Relaxed structures: InP

In InP, a fraction x of the P atoms was replaced by Bi. Every composition used one cell of 8 atoms with 4 of these sites, and the atoms and the lattice relaxed.

In4BiP3 (P-43m), relaxed in BLYP (SIESTA):
{"group": "P-43m", "cell": {"a": 6.342}, "sites": [["Bi", "1b", 0.5, 0.5, 0.5], ["In", "4e", 0.2363, 0.2363, 0.2363], ["P", "3d", 0, 0, 0.5]]}

In2BiP (P-4m2), relaxed in LDA (GPAW):
{"group": "P-4m2", "cell": {"a": 4.37, "c": 6.28}, "sites": [["Bi", "1a", 0, 0, 0], ["In", "2g", 0, 0.5, 0.2816], ["P", "1c", 0.5, 0.5, 0.5]]}

In2BiP (P-4m2), relaxed in TPSS (VASP):
{"group": "P-4m2", "cell": {"a": 4.484, "c": 6.441}, "sites": [["Bi", "1a", 0, 0, 0], ["In", "2g", 0, 0.5, 0.2813], ["P", "1c", 0.5, 0.5, 0.5]]}

In2BiP (P-4m2), relaxed in BLYP (SIESTA):
{"group": "P-4m2", "cell": {"a": 4.623, "c": 6.65}, "sites": [["Bi", "1a", 0, 0, 0], ["In", "2g", 0, 0.5, 0.2799], ["P", "1c", 0.5, 0.5, 0.5]]}

In4Bi3P (P-43m), relaxed in r2SCAN (VASP):
{"group": "P-43m", "cell": {"a": 6.539}, "sites": [["Bi", "3d", 0, 0, 0.5], ["In", "4e", 0.267, 0.267, 0.267], ["P", "1b", 0.5, 0.5, 0.5]]}

In4Bi3P (P-43m), relaxed in PBEsol (VASP):
{"group": "P-43m", "cell": {"a": 6.505}, "sites": [["Bi", "3d", 0, 0, 0.5], ["In", "4e", 0.2675, 0.2675, 0.2675], ["P", "1b", 0.5, 0.5, 0.5]]}

In4Bi3P (P-43m), relaxed in LDA (GPAW):
{"group": "P-43m", "cell": {"a": 6.415}, "sites": [["Bi", "3d", 0, 0, 0.5], ["In", "4e", 0.2671, 0.2671, 0.2671], ["P", "1b", 0.5, 0.5, 0.5]]}

In4Bi3P (P-43m), relaxed in BLYP (SIESTA):
{"group": "P-43m", "cell": {"a": 6.805}, "sites": [["Bi", "3d", 0, 0, 0.5], ["In", "4e", 0.2664, 0.2664, 0.2664], ["P", "1b", 0.5, 0.5, 0.5]]}

InBi (F-43m), relaxed in TPSS (VASP):
{"group": "F-43m", "cell": {"a": 6.81}, "sites": [["Bi", "4c", 0.25, 0.25, 0.25], ["In", "4a", 0, 0, 0]]}

InBi (F-43m), relaxed in BLYP (SIESTA):
{"group": "F-43m", "cell": {"a": 7.034}, "sites": [["Bi", "4c", 0.25, 0.25, 0.25], ["In", "4a", 0, 0, 0]]}
